Relaxed structures: B3N2P

The amount of O in B3N2P was varied, by putting it in place of one N atom (site 1 of 2) in cells of 54, 24 and 12 atoms. In each cell the atoms and the lattice relaxed.

B3N2P (P3m1), relaxed in PBE (Quantum ESPRESSO):
{"group": "P3m1", "cell": {"a": 2.789, "c": 6.945}, "sites": [["B", "1a", 0, 0, 0.6333], ["B", "1b", "1/3", "2/3", 0.0379], ["B", "1c", "2/3", "1/3", 0.3361], ["N", "1b", "1/3", "2/3", 0.264], ["N", "1c", "2/3", "1/3", 0.5612], ["P", "1a", 0, 0, 0.9176]]}

O substituting for N (site 1 of 2) in B3N2P (P3m1), 5.56% O, relaxed in PBEsol (VASP):
54
Lattice="-4.1274 7.1489 0 -4.2039 -7.193 0.0297 0.0007 4.7663 6.9376" pbc="T T T"
B -4.171 -2.413 0.285
B -5.549 -0.027 0.285
B -2.773 -0.016 0.274
B -6.923 2.355 0.317
B -4.156 2.379 0.26
B -1.371 2.389 0.287
B -5.518 4.739 0.26
B -2.74 4.77 0.271
B -4.117 7.145 0.287
N -4.177 -2.417 1.842
N -5.555 -0.031 1.842
N -2.781 -0.02 1.833
N -6.919 2.357 1.842
N -4.153 2.368 1.821
N -5.526 4.747 1.821
N -2.749 4.764 1.83
N -1.359 2.374 1.857
N -4.124 7.163 1.857
B -4.188 -0.832 2.339
B -1.408 -0.812 2.333
B -8.28 1.571 2.335
B -5.541 1.56 2.329
B -2.781 1.565 2.333
B -6.92 3.949 2.329
B -4.149 3.956 2.321
B -1.369 3.965 2.326
B -2.751 6.359 2.326
O -3.886 8.874 3.813
N -4.198 -0.838 3.895
N -5.536 1.56 3.891
N -2.844 1.552 3.886
N -6.918 3.953 3.891
N -4.147 3.957 3.887
N -1.355 3.957 3.883
N -5.579 6.288 3.886
N -2.751 6.375 3.883
B -4.131 -3.955 4.395
B -5.567 -1.629 4.406
B -2.806 -1.623 4.396
B -6.864 0.778 4.395
B -4.182 0.76 4.396
B -2.774 3.145 4.376
B -5.536 3.156 4.383
B -4.164 5.553 4.376
B -1.821 0.534 4.535
P -5.566 7.904 6.329
P -2.764 7.944 6.337
P -4.13 10.311 6.337
P -4.186 0.748 6.371
P -5.562 3.141 6.36
P -2.785 3.15 6.353
P -6.946 5.528 6.371
P -4.165 5.541 6.353
P -1.381 5.554 6.361

O substituting for N (site 1 of 2) in B3N2P (P3m1), 12.5% O, relaxed in PBEsol (VASP):
24
Lattice="5.5761 0 0 -2.7881 4.8202 -0.0563 0 -0.0811 7.0121" pbc="T T T"
B -0.014 0.029 0.335
B 1.384 2.431 0.265
B 4.164 2.431 0.265
B -0.014 4.807 0.337
N 1.399 2.437 1.797
N 4.149 2.437 1.797
N -0.014 0.031 1.89
N 2.774 -0.007 1.907
B -1.421 4.02 2.344
B 1.392 4.02 2.344
B 2.774 1.622 2.355
B -0.014 1.661 2.351
O -0.014 1.814 3.749
N 2.774 1.645 3.887
N -1.395 3.947 3.882
N 1.366 3.947 3.882
B -0.014 3.121 4.291
B 2.774 3.189 4.363
B 1.928 0.47 4.622
B 3.62 0.47 4.622
P -0.014 3.131 6.346
P 1.407 0.712 6.438
P 4.14 0.712 6.438
P 2.774 3.165 6.368

O substituting for N (site 1 of 2) in B3N2P (P3m1), 25% O, relaxed in PBEsol (VASP):
12
Lattice="2.7914 0.0615 -0.1693 -1.3425 2.3252 0 -0.8502 -0.4909 13.9683" pbc="T T T"
B 0.295 0.154 0.253
N 0.376 0.201 1.813
B 0.398 1.764 2.248
O 0.484 1.814 3.721
B 1.291 0.73 4.603
P 0.313 0.165 6.181
B 0.435 1.785 7.152
N 0.546 1.849 8.692
B -0.862 1.037 9.293
N -0.743 1.105 10.86
B 0.645 0.356 11.29
P 0.775 0.431 13.259

O substituting for N (site 1 of 2) in B3N2P (P3m1), 25% O, relaxed in PBE (Quantum ESPRESSO):
12
Lattice="2.8182 0.0657 -0.1702 -1.3522 2.342 0 -0.8609 -0.497 14.0161" pbc="T T T"
B 0.295 0.154 0.245
N 0.378 0.202 1.813
B 0.387 1.769 2.257
O 0.479 1.822 3.731
B 1.288 0.727 4.618
P 0.331 0.175 6.216
B 0.458 1.81 7.17
N 0.566 1.872 8.717
B -0.867 1.044 9.328
N -0.745 1.115 10.896
B 0.645 0.356 11.335
P 0.779 0.434 13.309
